Computed properties of Li3NiH6 (C2/m)

This crystal was derived from Li3RhH6 (C2/m) by replacing Rh by Ni.

How was it computed?
The geometry is from r2SCAN (VASP, 520 eV cutoff) under symmetry constraints. Values from the machine-learned potential PET-OMat-S follow a separate relaxation.

Computing times, on virtual CPUs of a shared Intel Xeon server
Method | k-points | One run
r2SCAN (VASP) | 8×8×8 | not given
MS1 (VASP) | 8×8×8 | not given
PET-OMat-S | n/a | under 1 s on 1 CPU
PBEsol+DMFT (w2dynamics) | 8×8×8 | 5.4 min on 8 CPUs
One run is the wall time to compute the 10-atom cell from scratch, at fixed geometry with those k-points, plus any analysis of its bands, orbitals and charges, which differs between methods. DMFT's k-points and times are for primitive cells, which can have fewer atoms, and one run covers its bands and all the iterations of its loop.

To within 0.02 Å, the relaxed crystal has the higher symmetry R-3m. In a test of crystals so near a higher symmetry, about one in twenty had stopped over 1 meV per atom short of its minimum. The properties listed below are for a state with no moment on Ni. The density of states is a broadened average over interpolated bands, and can be 20% or more from the value at the Fermi level itself.

Where are the atoms?
The crystal is monoclinic (C2/m). Its primitive cell in fractional coordinates:
a, b, c = 4.496, 4.496, 5.172 Å; α, β, γ = 115.82°, 115.82°, 59.92°
H 0.2712 0.2712 0.2994
H 0.7288 0.7288 0.7006
H 0.757 0.2711 0.2995
H 0.243 0.7289 0.7005
H 0.7289 0.243 0.7005
H 0.2711 0.757 0.2995
Li 0 0 0
Li 0.2108 0.2108 0.631
Li 0.7892 0.7892 0.369
Ni 0.5 0.5 0.5

What is known of its stability?
At 0 K, PET-OMat-S finds it unstable, with imaginary vibration at the zone centre (down to 83i cm⁻¹).

What does the calculation predict?
Formation energy (eV/atom): r2SCAN gives −0.268, PET-OMat-S gives −0.249
Volume per atom (Å³): r2SCAN gives 7.82, PET-OMat-S gives 7.82
Density of states at E_F (states/eV per atom): r2SCAN gives 0.17

It has no band gap in r2SCAN, and the states at the Fermi level are mainly Ni d. The hybrid HSE06 in the program VASP has no result, as it failed a test of convergence. Dynamical mean-field theory (PBEsol+DMFT in w2dynamics; U = 8.5 eV and J = 0.93 eV on Ni d) describes the paramagnet at 600 K. Such results depend on U and J. The paramagnet is a Fermi liquid. It has a mass enhancement of 1.1 and no large unscreened d moment.